Orthorhombic HfTi5Co4Li6 from first principles

HfTi5Co4Li6 was modelled from Hf3Co2Cu3 (P-62m) by replacing Cu by Li, then replacing 83.3% of the Hf by Ti in an ordered pattern.

Method
VASP relaxed the cell in r2SCAN, with PBE PAW potentials (Li_sv, Ti_sv, Co, Hf_pv), a 520 eV cutoff, Gaussian smearing of 0.1 eV. A copy was also relaxed with PBEsol (VASP) and the machine-learned potential MACE-MPA-0.

Computing times, on virtual CPUs of a shared Intel Xeon server
Method | k-points | One run
r2SCAN (VASP) | 5×5×5 | not given
r2SCAN (GPAW) | 5×5×5 | 19 min on 8 CPUs
PBEsol (VASP) | 5×5×5 | not given
OFR2 (VASP) | 5×5×5 | not given
MACE-MPA-0 | n/a | under 1 s on 1 CPU
One run is the wall time to compute the 16-atom cell from scratch, at fixed geometry with those k-points, plus any analysis of its bands, orbitals and charges, which differs between methods.

The properties listed below are for a state with no moment on Co. The density of states is a broadened average over interpolated bands, and can be 20% or more from the value at the Fermi level itself. The k-mesh alone can make changes of about 3% in the density of states, so its trend here is hardly resolved.

Structure
The crystal is orthorhombic (Amm2). Its primitive cell in POSCAR format:
HfTi5Co4Li6
1.0
0 0 5.8005
6.9031 0.012 0
-3.4412 5.9604 0
Co Li Ti Hf
4 6 5 1
Direct
0.2454 0.3416 0.6699
0.7546 0.3416 0.6699
0.2454 0.6584 0.3283
0.7546 0.6584 0.3283
0.2471 0.7838 0.9981
0.7529 0.7838 0.9981
0.2471 0.2162 0.2144
0.7529 0.2162 0.2144
0.2448 0 0.7924
0.7552 0 0.7924
0 0.443 0.9975
0.5 0.4436 0.9978
0 0.557 0.5546
0.5 0.5564 0.5542
0 0 0.4473
0.5 0 0.4425

Stability
At 0 K, MACE-MPA-0 finds it unstable, with imaginary vibration at the zone centre (down to 47i cm⁻¹). In r2SCAN it is unstable against its elements.

Properties
Method | Formation energy (eV/atom) | Volume per atom (Å³) | Density of states within 0.4 eV of E_F (states/eV per atom)
r2SCAN | 0.036 | 14.93 | 0.70
PBEsol | −0.021 | 14.55 | 0.80
MACE-MPA-0 | −0.010 | 15.25 | n/a

It has no band gap in r2SCAN, and the states at the Fermi level are mainly Ti d and Co d.